SrCo4C (Pnma)

The starting structure is that of SrPd4B (Pnma), with Pd replaced by Co, and B replaced by C.

VASP relaxed the atoms and the lattice in PBE, with PBE PAW potentials (C, Co, Sr_sv), a 520 eV cutoff, Gaussian smearing of 0.1 eV and 5×5×3 k-points along the computed cell's own vectors. The spins are collinear and spin–orbit coupling is left out, so no moment has an orbital part. An atom's moment is the part within a sphere round it, so the atoms' moments needn't add up to the cell's. In a test, such moments on V to Ni lay typically 0.2 to 0.4 μB from measured ordered moments.

Computing times, on virtual CPUs of a shared server
Method | k-points | Work | Runs | Total CPU time
PBE (VASP) | 5×5×3 | 1 cell of 24 atoms, relaxed | 2 | 2.1 h
A total includes any relaxation, mostly from another method's geometry, and further runs for band edges, spin states, other properties or references, whose cells and meshes can differ.

The PBE formation energy is against the pure elements, each relaxed by the same method, and has no fitted corrections. In a test on known compounds, such values lay typically 0.05 eV per atom from measured enthalpies, and over 0.18 in one case of ten.

The crystal is orthorhombic, Pnma (No. 62), with a = 5.423 Å, b = 5.299 Å, c = 10.914 Å. These and the sites are of the conventional cell, and the computed one has 24 atoms.

Element | Site | Position | Spin moment in PBE (μB)
C | 4c | 0.0933, 1/4, 0.9575 | −0.05
Co | 4c | 0.1063, 1/4, 0.7676 | 1.42
Co | 4c | 0.0588, 3/4, 0.4312 | 1.27
Co | 8d | 0.1730, 0.5186, 0.0735 | 0.59
Sr | 4c | 0.1862, 1/4, 0.3298 | −0.06

Net spin moment of the 24-atom cell: PBE gives 14.41 μB
Formation energy: PBE gives 0.143 eV/atom
Volume: PBE gives 13.07 Å³ per atom

In PBE the state given has parallel spins, and no gap or one of under 0.1 eV. Its spins started with sizes of 2.5 μB on Co. The crystal was relaxed from a start with parallel spins. No other order was tried, so the true one is left open. The relaxation kept the symmetry of the atoms and their starting spins. Any distortions of under 0.02 Å were then averaged out.

As the formation energy is positive, the crystal is unstable against its elements in this method.